Relaxed structures: Ba2CoOsO6

The Co and Os atoms of Ba2CoOsO6 were arranged in different patterns on the sites that they share. All patterns used one cell of 20 atoms with 4 of these sites, and the atoms and the lattice relaxed.

Ba2CoOsO6 (I4/mmm), spin-polarized, not the ground state, relaxed in PBEsol (our DFT code):
{"group": "I4/mmm", "cell": {"a": 5.637, "c": 7.947}, "sites": [["Ba", "4d", 0, 0.5, 0.25], ["Co", "2a", 0, 0, 0], ["O", "4e", 0, 0, 0.2571], ["O", "8h", 0.2423, 0.2423, 0.5], ["Os", "2b", 0, 0, 0.5]]}

Ba2CoOsO6 (I4/mmm), spin-polarized, not the ground state, relaxed in r2SCAN (VASP) (doubtful):
{"group": "I4/mmm", "cell": {"a": 5.684, "c": 8.035}, "sites": [["Ba", "4d", 0, 0.5, 0.25], ["Co", "2a", 0, 0, 0], ["O", "4e", 0, 0, 0.2568], ["O", "8h", 0.2432, 0.2432, 0.5], ["Os", "2b", 0, 0, 0.5]]}

Ba2CoOsO6 (P4/mmm), P4/mmm order with 67% unlike pairs, spin-polarized, relaxed in PBEsol (our DFT code):
{"group": "P4/mmm", "cell": {"a": 5.702, "c": 3.857}, "sites": [["Ba", "2e", 0, 0.5, 0.5], ["Co", "1c", 0.5, 0.5, 0], ["O", "1b", 0, 0, 0.5], ["O", "1d", 0.5, 0.5, 0.5], ["O", "4j", 0.2408, 0.2408, 0], ["Os", "1a", 0, 0, 0]]}

Ba2CoOsO6 (P4/mmm), P4/mmm order with 67% unlike pairs, spin-polarized, relaxed in r2SCAN (VASP) (doubtful):
{"group": "P4/mmm", "cell": {"a": 5.816, "c": 3.883}, "sites": [["Ba", "2e", 0, 0.5, 0.5], ["Co", "1c", 0.5, 0.5, 0], ["O", "1b", 0, 0, 0.5], ["O", "1d", 0.5, 0.5, 0.5], ["O", "4j", 0.2377, 0.2377, 0], ["Os", "1a", 0, 0, 0]]}

Ba2CoOsO6 (P4/mmm), P4/mmm order with 33% unlike pairs, spin-polarized, relaxed in PBEsol (our DFT code):
{"group": "P4/mmm", "cell": {"a": 3.844, "c": 8.504}, "sites": [["Ba", "2h", 0.5, 0.5, 0.2274], ["Co", "1a", 0, 0, 0], ["O", "2e", 0, 0.5, 0.5], ["O", "2f", 0, 0.5, 0], ["O", "2g", 0, 0, 0.2673], ["Os", "1b", 0, 0, 0.5]]}
